Computed properties of IrRh5Ni3 (P31m)

IrRh5Ni3 was modelled from Ir2Ni (P-3m1) by replacing 83.3% of the Ir by Co in an ordered pattern, then replacing Co by Rh.

We optimised the atoms and lattice with plane-wave r2SCAN in our DFT code, keeping the symmetry. For comparison we relaxed it with the hybrid HSE06 (our DFT code) and PBEsol (our DFT code).

Computing times, on virtual CPUs of a shared AMD EPYC server
Method | k-points | One run
r2SCAN (our DFT code) | 8×8×5 | 3.2 min on 1 CPU
PBEsol (our DFT code) | 8×8×5 | 82 s on 1 CPU
TASK (VASP) | 8×8×5 | not given
r2SCAN+rVV10 (our DFT code) | 8×8×5 | 1.8 min on 1 CPU
HSE06 (our DFT code) | 8×8×5 | 83 s on 16 CPUs
PBEsol+DMFT (w2dynamics) | 10×10×6 | not given
One run is the wall time to compute the 9-atom cell from scratch, at fixed geometry with those k-points, plus any analysis of its bands, orbitals and charges, which differs between methods. DMFT's k-points and times are for primitive cells, which can have fewer atoms, and one run covers its bands and all the iterations of its loop.

r2SCAN tends to overstate a metal's moments. HSE06 tends to make a metal's bands too wide and its moments too large, so a GGA is often nearer to measurement. The density of states is a broadened average over interpolated bands, and can be 20% or more from the value at the Fermi level itself. The spins were started parallel, and another order may lie lower. A review of the runs doubts the spin moment per atom from LDA (FLEUR), as the smearing may have much effect on the result.

The crystal is trigonal, P31m (No. 157), with a = 4.597 Å, c = 6.352 Å. Its sites are Ni 3c (0, 0.6712, 0.000); Rh 2b (1/3, 2/3, 0.323), 3c (0, 0.3322, 0.675); Ir 1a (0, 0, 0.327).

Property | Method and value
Formation energy (eV/atom) | r2SCAN gives 0.041, HSE06 gives −0.111, PBEsol gives 0.043
Spin moment per atom (μB) | r2SCAN gives 0.39, HSE06 gives 0.33, PBEsol gives 0.17
Volume per atom (Å³) | r2SCAN gives 12.92, HSE06 gives 13.15, PBEsol gives 12.68
Bulk modulus (GPa) | PBEsol gives 278
Density of states at E_F (states/eV per atom) | r2SCAN gives 1.25, HSE06 gives 0.46, PBEsol gives 1.54
Shear modulus (GPa) | PBEsol gives 148

It has no band gap in r2SCAN, and the states at the Fermi level are mainly Rh d and Ni d. It has none in HSE06 either. All-electron LDA in the program FLEUR disagrees on the spin moment per atom, giving 0.00 μB. Dynamical mean-field theory (PBEsol+DMFT in w2dynamics; U = 8.5 eV and J = 0.93 eV on Ni d; U = 4.5 eV and J = 0.67 eV on Rh d) describes the paramagnet at 600 K. Such results depend on U and J. The paramagnet is a Fermi liquid. It has a mass enhancement of 1.5 and no large unscreened d moment.

At 0 K, r2SCAN finds no imaginary vibration at the zone centre. In r2SCAN it is unstable against its elements.